Relaxed structures: Hf5TaC6

Films of Hf5TaC6 with (010) faces were cut to different thicknesses. Each has the bulk's composition, and bare surfaces. Indices refer to the conventional cell of the ordered crystal (C2/m). On the cubic axes of the simpler crystal in which Hf and Ta aren't told apart, (010) is of the type {110}. The in-plane lattice was held at the bulk's, and all atoms relaxed.

The (010) surface of Hf5TaC6 (C2/m), 4.9 Å film, relaxed in r2SCAN:
12
Lattice="5.6412 -0.0004 0 -1.8812 5.3169 0 0 0 16.2433" pbc="T T F"
Hf 0 0 6.596
C 3.733 1.29 6.574
Hf 1.88 2.658 6.596
C 0.027 4.026 6.574
Ta 2.821 0 8.122
C 0.962 1.314 8.122
Hf -0.941 2.658 8.122
C 2.798 4.003 8.122
Hf 0 0 9.647
Hf 1.88 2.658 9.647
C 3.733 1.29 9.67
C 0.027 4.026 9.67

The (010) surface of Hf5TaC6 (C2/m), 4.9 Å film, relaxed in PBEsol:
12
Lattice="5.6036 0 0 -1.8683 5.2806 0 0 0 16.2433" pbc="T T F"
Hf 0 0 6.602
C 3.709 1.282 6.577
Hf 1.868 2.64 6.602
C 0.027 3.999 6.577
Ta 2.802 0 8.122
C 0.955 1.305 8.122
Hf -0.934 2.64 8.122
C 2.78 3.976 8.122
Hf 0 0 9.641
Hf 1.868 2.64 9.641
C 3.709 1.282 9.667
C 0.027 3.999 9.667

The (010) surface of Hf5TaC6 (C2/m), 9.7 Å film, relaxed in r2SCAN:
24
Lattice="5.6412 -0.0004 0 -1.8812 5.3169 0 0 0 21.0965" pbc="T T F"
Hf 0 0 6.619
C 3.733 1.289 6.597
Hf 1.88 2.658 6.62
C 0.027 4.027 6.597
Ta 2.821 0 7.99
C 0.962 1.313 8.029
C 2.798 4.003 8.029
Hf -0.941 2.658 8.056
Hf 0 0 9.787
C 3.754 1.323 9.754
Hf 1.88 2.658 9.794
C 0.006 3.994 9.754
Hf 2.821 0 11.303
C 0.947 1.335 11.343
Hf -0.941 2.658 11.309
C 2.813 3.981 11.343
Hf 0 0 13.04
C 3.739 1.345 13.067
Ta 1.88 2.658 13.106
C 0.021 3.972 13.067
Hf 2.821 0 14.477
C 0.967 1.369 14.5
Hf -0.941 2.658 14.478
C 2.793 3.948 14.5

The (010) surface of Hf5TaC6 (C2/m), 9.7 Å film, relaxed in PBEsol:
24
Lattice="5.6036 0 0 -1.8683 5.2806 0 0 0 21.0965" pbc="T T F"
Hf 0 0 6.641
C 3.709 1.281 6.612
Hf 1.868 2.64 6.642
C 0.027 4 6.612
Ta 2.802 0 8.041
C 0.955 1.305 8.061
Hf -0.934 2.64 8.083
C 2.781 3.975 8.061
C 3.728 1.311 9.745
C 0.008 3.97 9.745
Hf 0 0 9.784
Hf 1.868 2.64 9.786
Hf 2.802 0 11.311
Hf -0.934 2.64 11.313
C 0.942 1.33 11.351
C 2.793 3.951 11.351
Hf 0 0 13.014
C 3.715 1.335 13.035
C 0.021 3.946 13.035
Ta 1.868 2.64 13.056
Hf 2.802 0 14.455
C 0.961 1.36 14.485
Hf -0.934 2.64 14.455
C 2.774 3.921 14.485

The (010) surface of Hf5TaC6 (C2/m), 14.6 Å film, relaxed in r2SCAN:
36
Lattice="5.6412 -0.0004 0 -1.8812 5.3169 0 0 0 25.9496" pbc="T T F"
Hf 0 0 6.6
C 3.734 1.286 6.57
Hf 1.88 2.658 6.597
C 0.026 4.03 6.57
Ta 2.821 0 7.997
C 0.962 1.315 8.022
C 2.798 4.002 8.022
Hf -0.941 2.658 8.054
C 3.752 1.318 9.717
C 0.008 3.999 9.717
Hf 0 0 9.765
Hf 1.88 2.658 9.756
Hf 2.821 0 11.337
Hf -0.941 2.658 11.341
C 0.954 1.346 11.364
C 2.806 3.97 11.364
Hf 0 0 12.975
C 3.73 1.354 12.975
Ta 1.88 2.658 12.975
C 0.03 3.963 12.975
Hf 2.821 0 14.613
C 0.954 1.346 14.586
Hf -0.941 2.658 14.608
C 2.806 3.97 14.586
Hf 0 0 16.185
C 3.752 1.318 16.233
Hf 1.88 2.658 16.193
C 0.008 3.999 16.233
C 0.962 1.315 17.928
Hf -0.941 2.658 17.896
C 2.798 4.002 17.928
Ta 2.821 0 17.953
Hf 0 0 19.35
C 3.734 1.286 19.38
Hf 1.88 2.658 19.353
C 0.026 4.03 19.38

The (010) surface of Hf5TaC6 (C2/m), 14.6 Å film, relaxed in PBEsol:
36
Lattice="5.6036 0 0 -1.8683 5.2806 0 0 0 25.9496" pbc="T T F"
Hf 0 0 6.638
C 3.709 1.277 6.599
Hf 1.868 2.64 6.634
C 0.026 4.003 6.599
Ta 2.802 0 8.057
C 0.955 1.306 8.067
Hf -0.934 2.64 8.092
C 2.78 3.974 8.067
C 3.726 1.308 9.733
C 0.009 3.973 9.733
Hf 0 0 9.781
Hf 1.868 2.64 9.772
Hf 2.802 0 11.352
C 0.947 1.338 11.377
Hf -0.934 2.64 11.352
C 2.788 3.943 11.377
Hf 0 0 12.975
C 3.708 1.343 12.975
Ta 1.868 2.64 12.975
C 0.028 3.938 12.975
Hf 2.802 0 14.598
C 0.947 1.338 14.572
Hf -0.934 2.64 14.598
C 2.788 3.943 14.572
Hf 0 0 16.169
C 3.726 1.308 16.216
Hf 1.868 2.64 16.178
C 0.009 3.973 16.216
Ta 2.802 0 17.893
C 0.955 1.306 17.883
Hf -0.934 2.64 17.858
C 2.78 3.974 17.883
Hf 0 0 19.311
Hf 1.868 2.64 19.315
C 3.709 1.277 19.351
C 0.026 4.003 19.351
